Relaxed structures: SnSSe

One point defect at a time was put into SnSSe: Se-on-S antisite (site 3 of 4); S-on-Sn antisite (site 3 of 4). The perfect cell has 36 atoms. Its lattice was held, and the atoms relaxed.

SnSSe (P3m1), relaxed in r2SCAN+D3(BJ) (VASP):
{"group": "P3m1", "cell": {"a": 3.742, "c": 24.398}, "sites": [["S", "1b", "1/3", "2/3", 0.5023], ["S", "1b", "1/3", "2/3", 0.7527], ["S", "1b", "1/3", "2/3", 0.9927], ["S", "1c", "2/3", "1/3", 0.8752], ["Se", "1a", 0, 0, 0.118], ["Se", "1a", 0, 0, 0.6283], ["Se", "1b", "1/3", "2/3", 0.2493], ["Se", "1c", "2/3", "1/3", 0.3777], ["Sn", "1a", 0, 0, 0.4431], ["Sn", "1a", 0, 0, 0.9337], ["Sn", "1c", "2/3", "1/3", 0.1835], ["Sn", "1c", "2/3", "1/3", 0.6935]]}

SnSSe (P3m1), relaxed in rev-vdW-DF2 (VASP):
{"group": "P3m1", "cell": {"a": 3.773, "c": 24.073}, "sites": [["S", "1b", "1/3", "2/3", 0.1267], ["S", "1c", "2/3", "1/3", 0.0057], ["S", "1c", "2/3", "1/3", 0.2452], ["S", "1c", "2/3", "1/3", 0.496], ["Se", "1a", 0, 0, 0.3733], ["Se", "1a", 0, 0, 0.8839], ["Se", "1b", "1/3", "2/3", 0.6245], ["Se", "1c", "2/3", "1/3", 0.7485], ["Sn", "1a", 0, 0, 0.0665], ["Sn", "1a", 0, 0, 0.5571], ["Sn", "1b", "1/3", "2/3", 0.3061], ["Sn", "1b", "1/3", "2/3", 0.8165]]}

A neutral Se-on-S antisite (site 3 of 4) in SnSSe (P3m1), 36-atom cell, relaxed in r2SCAN+D3(BJ) (VASP) (doubtful: the result may have an error that comes from the set-up or the analysis):
{"group": "P31m", "cell": {"a": 6.482, "c": 24.398}, "sites": [["S", "1a", 0, 0, 0.0064], ["S", "1a", 0, 0, 0.4983], ["S", "2b", "1/3", "2/3", 0.0062], ["S", "2b", "1/3", "2/3", 0.2488], ["S", "2b", "1/3", "2/3", 0.4983], ["S", "3c", 0, 0.3341, 0.1238], ["Se", "1a", 0, 0, 0.2427], ["Se", "1a", 0, 0, 0.7503], ["Se", "2b", "1/3", "2/3", 0.7503], ["Se", "3c", 0, 0.3333, 0.6228], ["Se", "3c", 0, 0.6667, 0.8815], ["Se", "3c", 0, 0.6678, 0.3734], ["Sn", "3c", 0, 0.3333, 0.816], ["Sn", "3c", 0, 0.337, 0.3081], ["Sn", "3c", 0, 0.6666, 0.0651], ["Sn", "3c", 0, 0.6666, 0.5575]]}

A neutral Se-on-S antisite (site 3 of 4) in SnSSe (P3m1), 36-atom cell, relaxed in rev-vdW-DF2 (VASP) (doubtful: the result may have an error that comes from the set-up or the analysis):
{"group": "P31m", "cell": {"a": 6.534, "c": 24.073}, "sites": [["S", "1a", 0, 0, 0.0046], ["S", "1a", 0, 0, 0.4968], ["S", "2b", "1/3", "2/3", 0.0044], ["S", "2b", "1/3", "2/3", 0.2468], ["S", "2b", "1/3", "2/3", 0.4968], ["S", "3c", 0, 0.3342, 0.1255], ["Se", "1a", 0, 0, 0.2405], ["Se", "1a", 0, 0, 0.748], ["Se", "2b", "1/3", "2/3", 0.748], ["Se", "3c", 0, 0.3333, 0.6252], ["Se", "3c", 0, 0.6667, 0.8833], ["Se", "3c", 0, 0.6678, 0.3752], ["Sn", "3c", 0, 0.3333, 0.8159], ["Sn", "3c", 0, 0.3372, 0.3079], ["Sn", "3c", 0, 0.6665, 0.0652], ["Sn", "3c", 0, 0.6666, 0.5579]]}

A neutral S-on-Sn antisite (site 3 of 4) in SnSSe (P3m1), 36-atom cell, relaxed in r2SCAN+D3(BJ) (VASP):
{"group": "P31m", "cell": {"a": 6.482, "c": 24.398}, "sites": [["S", "1a", 0, 0, 0.1236], ["S", "1a", 0, 0, 0.8161], ["S", "2b", "1/3", "2/3", 0.1238], ["S", "3c", 0, 0.6661, 0.0062], ["S", "3c", 0, 0.6662, 0.4991], ["S", "3c", 0, 0.6667, 0.2474], ["Se", "1a", 0, 0, 0.6234], ["Se", "2b", "1/3", "2/3", 0.6239], ["Se", "3c", 0, 0.3177, 0.8798], ["Se", "3c", 0, 0.3333, 0.3719], ["Se", "3c", 0, 0.6823, 0.752], ["Sn", "1a", 0, 0, 0.3066], ["Sn", "2b", "1/3", "2/3", 0.3066], ["Sn", "2b", "1/3", "2/3", 0.8159], ["Sn", "3c", 0, 0.3334, 0.5584], ["Sn", "3c", 0, 0.3336, 0.0651]]}

A neutral S-on-Sn antisite (site 3 of 4) in SnSSe (P3m1), 36-atom cell, relaxed in rev-vdW-DF2 (VASP):
{"group": "P31m", "cell": {"a": 6.534, "c": 24.073}, "sites": [["S", "1a", 0, 0, 0.1255], ["S", "1a", 0, 0, 0.8154], ["S", "2b", "1/3", "2/3", 0.1257], ["S", "3c", 0, 0.6658, 0.0045], ["S", "3c", 0, 0.6659, 0.4976], ["S", "3c", 0, 0.6667, 0.2456], ["Se", "1a", 0, 0, 0.6256], ["Se", "2b", "1/3", "2/3", 0.6264], ["Se", "3c", 0, 0.3164, 0.8812], ["Se", "3c", 0, 0.3333, 0.3738], ["Se", "3c", 0, 0.6837, 0.7493], ["Sn", "1a", 0, 0, 0.3066], ["Sn", "2b", "1/3", "2/3", 0.3066], ["Sn", "2b", "1/3", "2/3", 0.8155], ["Sn", "3c", 0, 0.3334, 0.5587], ["Sn", "3c", 0, 0.3336, 0.0654]]}
